Relaxed structures: LiCl

In LiCl, every Cl atom was replaced by F, Br or I. Each began in the structure of LiCl, and the atoms and the lattice relaxed within its symmetry.

LiCl (P63mc), relaxed in optB88-vdW (VASP):
{"group": "P6_3mc", "cell": {"a": 3.895, "c": 6.225}, "sites": [["Cl", "2b", "1/3", "2/3", 0.9968], ["Li", "2b", "1/3", "2/3", 0.3782]]}

LiCl (P63mc), relaxed in r2SCAN (GPAW):
{"group": "P6_3mc", "cell": {"a": 3.904, "c": 6.231}, "sites": [["Cl", "2b", "1/3", "2/3", 0.9967], ["Li", "2b", "1/3", "2/3", 0.3783]]}

LiF (P63mc), relaxed in PBE (CP2K):
{"group": "P6_3mc", "cell": {"a": 3.16, "c": 4.892}, "sites": [["F", "2b", "1/3", "2/3", 0.9917], ["Li", "2b", "1/3", "2/3", 0.3833]]}

LiBr (P63mc), relaxed in PBE (CP2K):
{"group": "P6_3mc", "cell": {"a": 4.213, "c": 6.746}, "sites": [["Br", "2b", "1/3", "2/3", 0.9971], ["Li", "2b", "1/3", "2/3", 0.3779]]}

LiI (P63mc), relaxed in optB88-vdW (VASP):
{"group": "P6_3mc", "cell": {"a": 4.52, "c": 7.353}, "sites": [["I", "2b", "1/3", "2/3", 0.9993], ["Li", "2b", "1/3", "2/3", 0.3757]]}

LiI (P63mc), relaxed in r2SCAN (GPAW):
{"group": "P6_3mc", "cell": {"a": 4.561, "c": 7.397}, "sites": [["I", "2b", "1/3", "2/3", 0.9989], ["Li", "2b", "1/3", "2/3", 0.3761]]}

LiBr (P63mc), held on the lattice of LiCl, relaxed in PBEsol (Quantum ESPRESSO):
{"group": "P6_3mc", "cell": {"a": 3.883, "c": 6.17}, "sites": [["Br", "2b", "1/3", "2/3", 0.9958], ["Li", "2b", "1/3", "2/3", 0.3792]]}

LiBr (P63mc), held on the lattice of LiCl, relaxed in PBE (CP2K):
{"group": "P6_3mc", "cell": {"a": 3.948, "c": 6.286}, "sites": [["Br", "2b", "1/3", "2/3", 0.9961], ["Li", "2b", "1/3", "2/3", 0.3789]]}
